Relaxed structures: AuCu3O2

Films of AuCu3O2 with (0001) faces were cut to different thicknesses. Each has the bulk's composition, and bare surfaces. Indices refer to the conventional cell of the ordered crystal (R-3m). The in-plane lattice was held at the bulk's, and all atoms relaxed.

AuCu3O2 (R-3m), relaxed in PBEsol (Quantum ESPRESSO):
{"group": "R-3m", "cell": {"a": 5.77, "c": 8.489}, "sites": [["Au", "3b", 0, 0, 0.5], ["Cu", "9d", 0, 0.5, 0.5], ["O", "6c", 0, 0, 0.2572]]}

The (0001) surface of AuCu3O2 (R-3m), 5.8 Å film, relaxed in PBEsol (Quantum ESPRESSO):
12
Lattice="5.7958 0 0 -2.8979 5.0193 0 0 0 17.5484" pbc="T T F"
O 2.898 1.673 6.473
Cu 1.474 0.851 7.205
Cu 4.322 0.851 7.205
Cu 2.898 3.317 7.205
Au 0 3.346 7.317
O 0 0 7.85
O 0 3.346 9.698
Au 0 0 10.232
Cu 2.898 0.029 10.343
Cu 1.474 2.495 10.343
Cu 4.322 2.495 10.343
O 2.898 1.673 11.076

The (0001) surface of AuCu3O2 (R-3m), 8.7 Å film, relaxed in PBEsol (Quantum ESPRESSO):
18
Lattice="5.7958 0 0 -2.8979 5.0193 0 0 0 20.457" pbc="T T F"
O 2.898 1.673 6.606
Au 0 3.346 7.286
Cu 1.485 0.857 7.383
Cu 4.311 0.857 7.383
Cu 2.898 3.305 7.383
O 0 0 8.076
O 0 3.346 9.546
Au 0 0 10.228
Cu 2.898 0 10.228
Cu -1.449 2.51 10.228
Cu 1.449 2.51 10.228
O 2.898 1.673 10.911
O 0 0 12.381
Cu 0 1.715 13.074
Cu -1.413 4.162 13.074
Cu 1.413 4.162 13.074
Au 2.898 1.673 13.171
O 0 3.346 13.851

The (0001) surface of AuCu3O2 (R-3m), 11.6 Å film, relaxed in PBEsol (Quantum ESPRESSO):
24
Lattice="5.7958 0 0 -2.8979 5.0193 0 0 0 23.3656" pbc="T T F"
O 2.898 1.673 6.61
Cu 1.491 0.861 7.388
Cu 4.305 0.861 7.388
Au 0 3.346 7.399
Cu 2.898 3.298 7.388
O 0 0 8.048
O 0 3.346 9.661
Au 0 0 10.142
Cu -1.432 2.519 10.422
Cu 1.432 2.519 10.422
Cu 0 5 10.422
O 2.898 1.673 11.138
O 0 0 12.227
Cu 0 1.692 12.943
Cu -1.432 4.173 12.943
Cu 1.432 4.173 12.943
Au 2.898 1.673 13.223
O 0 3.346 13.705
O 2.898 1.673 15.318
Cu 1.407 0.812 15.978
Cu 4.389 0.812 15.978
Au 0 3.346 15.967
Cu 2.898 3.394 15.978
O 0 0 16.755
